Orthorhombic MgHgTe2 from first principles

This crystal was built from MgHgTe2 (I-42d) by rearranging the Mg and Hg atoms into a pattern of space group Aem2.

We optimised the atoms and lattice with plane-wave HSE06 in VASP, keeping the symmetry. For comparison we relaxed it with r2SCAN (VASP) and the machine-learned potential SevenNet-0.

Computing times, on virtual CPUs of a shared Intel Xeon server
Method | k-points | One run
HSE06 (VASP) | 2×2×2 | 4.8 min on 12 CPUs
r2SCAN (VASP) | 3×3×3 | 5.9 min on 2 CPUs
TASK (VASP) | 3×3×3 | 6.9 min on 1 CPU
DD-r2SCANH (VASP) | 2×2×2 | 3.6 min on 12 CPUs
SevenNet-0 | n/a | under 1 s on 1 CPU
One run is the wall time to compute the 16-atom cell from scratch, at fixed geometry with those k-points, plus any analysis of its bands, orbitals and charges, which differs between methods. One run of DD-r2SCANH (VASP) leaves out the run for its permittivity. Semilocal runs correct the energies, forces and stresses of HSE06 (VASP) for a coarse k-mesh, and a single run's time leaves them out.

Spin-orbit coupling is left out of the properties listed below, though the crystal holds Hg and Te. The HSE06 k-mesh is coarse, which can put its gap about 0.05 eV off.

The crystal is orthorhombic (Aem2). Its primitive cell in POSCAR format:
MgHgTe2
1.0
-3.2567 3.2567 6.5276
3.2567 -3.2567 6.5276
6.4938 6.4938 0
Mg Hg Te
4 4 8
Direct
0.5001 0.0001 0.2499
0.0001 0.5001 0.7501
0.0012 0.0012 0
0.5012 0.5012 0
0.4995 0.4995 0.5
0.0002 0.5002 0.2468
0.5002 0.0002 0.7532
0.9995 0.9995 0.5
0.3782 0.3716 0.2462
0.8782 0.8716 0.7538
0.3726 0.8726 0.0054
0.8767 0.3767 0.5013
0.8716 0.8782 0.2462
0.3716 0.3782 0.7538
0.3767 0.8767 0.4987
0.8726 0.3726 0.9946

At 0 K, SevenNet-0 finds no imaginary vibration in a supercell of 64 atoms.

Property | HSE06 | r2SCAN | SevenNet-0
Band gap (eV) | 1.45 | 1.09 | n/a
Formation energy (eV/atom) | −0.647 | −0.613 | −0.527
Volume per atom (Å³) | 34.51 | 34.61 | 35.74
Bulk modulus (GPa) | n/a | n/a | 35
Harmonic-mean electron mass (m_e) | n/a | 0.115 | n/a
Harmonic-mean hole mass (m_e) | n/a | 0.26 | n/a

In HSE06 the gap is direct in this ordered cell; the valence edge is mainly Te p; the conduction edge is mainly Te s and Hg s.